Relaxed structures: Co4B3

A uniaxial stress strained Co4B3 along [001]. Positive strain is tensile. The atoms and the rest of the lattice relaxed, so that the only stress is the imposed one.

Co4B3 (C2/c), spin-polarized, relaxed in PBE (VASP):
{"group": "C2/c", "cell": {"a": 6.299, "b": 4.903, "c": 7.647, "beta": 100.87}, "sites": [["B", "4e", 0, 0.0777, 0.75], ["B", "8f", 0.2356, 0.0774, 0.9405], ["Co", "8f", 0.0428, 0.2444, 0.4865], ["Co", "8f", 0.2044, 0.4307, 0.789]]}

Co4B3 (C2/c), -0.5% uniaxial strain along [001], spin-polarized, relaxed in PBE (VASP):
{"group": "C2/c", "cell": {"a": 6.304, "b": 4.912, "c": 7.609, "beta": 100.74}, "sites": [["B", "4e", 0, 0.077, 0.75], ["B", "8f", 0.2355, 0.0779, 0.9408], ["Co", "8f", 0.0425, 0.244, 0.4849], ["Co", "8f", 0.2039, 0.4297, 0.7884]]}

Co4B3 (C2/c), +0.5% uniaxial strain along [001], spin-polarized, relaxed in PBE (VASP):
{"group": "C2/c", "cell": {"a": 6.294, "b": 4.894, "c": 7.685, "beta": 100.98}, "sites": [["B", "4e", 0, 0.0785, 0.75], ["B", "8f", 0.2356, 0.077, 0.9403], ["Co", "8f", 0.043, 0.2448, 0.4881], ["Co", "8f", 0.2049, 0.4317, 0.7896]]}

Co4B3 (C2/c), +1% uniaxial strain along [001], spin-polarized, relaxed in PBE (VASP):
{"group": "C2/c", "cell": {"a": 6.288, "b": 4.886, "c": 7.723, "beta": 101.08}, "sites": [["B", "4e", 0, 0.0794, 0.75], ["B", "8f", 0.2357, 0.0765, 0.94], ["Co", "8f", 0.0432, 0.2453, 0.4895], ["Co", "8f", 0.2053, 0.4324, 0.7901]]}

Co4B3 (C2/c), +1% uniaxial strain along [001], other dimensions held, spin-polarized, relaxed in PBE (VASP):
{"group": "C2/c", "cell": {"a": 6.301, "b": 4.903, "c": 7.723, "beta": 100.98}, "sites": [["B", "4e", 0, 0.0801, 0.75], ["B", "8f", 0.2356, 0.0767, 0.94], ["Co", "8f", 0.0432, 0.2451, 0.4896], ["Co", "8f", 0.2056, 0.432, 0.7901]]}
